Relaxed structures: SnGeO3

In SnGeO3, one Ge atom in 8 was replaced by Al, Si or Sb. All runs used one cell of 40 atoms, in which the atoms and the lattice relaxed.

SnGeO3 (P21/c), relaxed in rVV10:
{"group": "P2_1/c", "cell": {"a": 6.712, "b": 9.05, "c": 5.921, "beta": 104.97}, "sites": [["Ge", "4e", 0.306, 0.7318, 0.5171], ["O", "4e", 0.1098, 0.629, 0.9598], ["O", "4e", 0.1762, 0.5588, 0.4718], ["O", "4e", 0.4648, 0.7422, 0.8146], ["Sn", "4e", 0.1324, 0.0837, 0.2866]]}

Al substituting for Ge in SnGeO3 (P21/c), 1 in 8, spin-polarized, relaxed in rVV10:
40
Lattice="5.3014 -0.3045 5.6284 -0.3794 9.0593 -0.1373 -7.9451 0.2432 5.9242" pbc="T T T"
Sn -1.358 5.269 1.187
Sn 0.411 0.712 1.591
O 0.253 5.21 2.631
O -0.201 7.994 2.594
Ge -2.778 2.331 2.804
Al 1.084 6.754 2.864
O -2.042 3.924 3.021
O -1.492 1.101 3.066
O 2.512 1.773 3.851
O -4.108 2.018 3.993
Sn -2.031 8.251 3.971
Sn -0.226 3.886 4.327
O 1.713 6.825 4.526
O -4.892 7.124 4.673
Ge 3.186 1.734 5.531
O -0.762 5.676 5.516
O -0.478 8.512 5.524
O -7.385 5.961 5.605
O -7.137 8.783 5.638
Ge -3.437 1.972 5.676
O 4.056 0.193 5.768
O 4.385 3.034 5.804
Ge 0.454 6.992 5.75
O -2.541 0.448 5.896
Ge -6.195 7.28 5.93
O -2.255 3.279 5.951
O 1.86 1.899 6.754
O -4.771 2.133 6.901
Sn -2.678 5.182 6.917
Sn -0.902 0.735 7.387
O 1.077 6.984 7.455
O -5.583 7.282 7.583
O -1.551 7.893 8.325
O -1.003 5.086 8.409
Ge -4.095 2.263 8.576
Ge -0.262 6.687 8.634
O -3.318 3.844 8.79
O -2.853 1.01 8.865
Sn -3.5 8.158 9.787
Sn -1.622 3.771 10.23

Si substituting for Ge in SnGeO3 (P21/c), 1 in 8, relaxed in rVV10:
40
Lattice="5.3504 -0.033 5.547 -0.0522 9.031 -0.0031 -8.0742 0.0442 5.8971" pbc="T T T"
Sn -1.205 5.281 1.204
Sn 0.511 0.744 1.622
O 0.132 7.841 2.618
O 0.479 5.206 2.678
Ge -2.71 2.435 2.819
Si 1.237 6.649 2.884
O -1.915 4.01 3.042
O -1.464 1.185 3.124
O 2.653 2.135 3.835
O -4.058 2.193 4.004
Sn -1.914 8.291 4.106
Sn -0.186 3.812 4.448
O 1.858 6.729 4.434
O -4.738 6.739 4.783
Ge 3.32 2.031 5.513
O -0.627 5.701 5.49
O -0.19 8.533 5.518
O -7.322 5.701 5.627
Ge -3.392 2.096 5.681
Ge 0.618 6.965 5.731
O -6.898 8.531 5.703
O 4.121 0.462 5.751
O 4.561 3.287 5.817
O -2.591 0.526 5.921
O -2.152 3.353 5.969
Ge -6.101 6.965 5.965
O 1.969 2.28 6.693
O -4.739 2.333 6.869
Sn -2.551 5.276 6.972
Sn -0.86 0.771 7.349
O 1.306 6.862 7.407
O -5.577 6.869 7.692
O -1.272 7.863 8.331
O -0.821 5.044 8.388
Ge -4.074 2.414 8.548
Ge -0.024 6.615 8.628
O -2.841 1.15 8.839
O -3.256 3.972 8.79
Sn -3.273 8.25 9.826
Sn -1.538 3.744 10.2

Si substituting for Ge in SnGeO3 (P21/c), 1 in 8, relaxed in r2SCAN+rVV10:
40
Lattice="5.5333 0.04 5.5018 0.0407 9.0512 0.0245 -8.2126 -0.0216 5.7164" pbc="T T T"
Sn -1.158 5.27 1.194
Sn 0.54 0.699 1.596
O 0.179 7.897 2.62
Ge -2.584 2.413 2.748
O 0.441 5.275 2.665
Si 1.236 6.68 2.872
O -1.4 1.143 3.033
O -1.764 3.941 2.964
O 2.975 2.238 3.813
O -3.897 2.228 3.912
Sn -1.823 8.357 4.053
Sn -0.126 3.848 4.377
O 1.838 6.72 4.402
O -4.935 6.662 4.659
O -0.581 5.662 5.427
Ge 3.617 2.174 5.453
O -7.44 5.595 5.503
O -0.183 8.456 5.464
Ge -3.263 2.168 5.554
O -7.05 8.389 5.576
O 4.424 0.64 5.679
O 4.812 3.43 5.741
Ge 0.623 6.921 5.664
O -2.458 0.632 5.782
O -2.065 3.423 5.83
Ge -6.256 6.853 5.823
O 2.303 2.378 6.613
O -4.571 2.363 6.721
Sn -2.483 5.269 6.845
Sn -0.815 0.734 7.209
O 1.278 6.85 7.304
O -5.743 6.788 7.506
O -1.197 7.933 8.227
O -0.843 5.14 8.268
Ge -3.93 2.402 8.362
Ge -0.015 6.661 8.501
O -2.753 1.124 8.632
O -3.091 3.915 8.595
Sn -3.154 8.33 9.656
Sn -1.458 3.79 10.011

Sb substituting for Ge in SnGeO3 (P21/c), 1 in 8, spin-polarized, relaxed in rVV10:
40
Lattice="5.1556 0.0132 5.6581 0.0551 9.0092 -0.0399 -7.9856 -0.0716 6.2176" pbc="T T T"
Sn -1.059 5.37 1.392
Sn 0.463 0.773 1.693
O 0.362 7.854 2.696
O 0.73 5.049 2.841
Ge -2.665 2.38 2.931
O -1.462 1.073 3.185
O -1.807 3.925 3.162
Sb 1.9 6.632 3.162
O 2.484 2.185 3.876
O -4.015 2.153 4.14
Sn -1.749 8.163 4.214
Sn -0.103 3.759 4.584
O -4.701 6.614 4.888
O 2.131 6.273 5.289
Ge 3.117 2.203 5.598
O -0.649 5.592 5.694
O -0.085 8.372 5.71
O 3.963 0.646 5.816
O 4.293 3.525 5.833
Ge -3.449 1.991 5.865
O -7.311 5.694 5.872
O -6.752 8.475 5.943
O -2.64 0.412 6.067
Ge 0.635 6.781 6.101
Ge -5.983 6.876 6.127
O -2.181 3.186 6.236
O 1.834 2.353 6.888
O -4.803 2.21 7.083
Sn -2.623 5.165 7.061
Sn -0.968 0.695 7.532
O -5.056 6.659 7.61
O 1.135 6.828 7.828
O -1.046 4.993 8.648
O -1.468 7.849 8.626
Ge -4.229 2.405 8.805
Ge -0.253 6.554 8.915
O -3.51 4.008 9.04
O -2.933 1.196 9.115
Sn -3.24 8.369 10.153
Sn -1.804 3.776 10.499
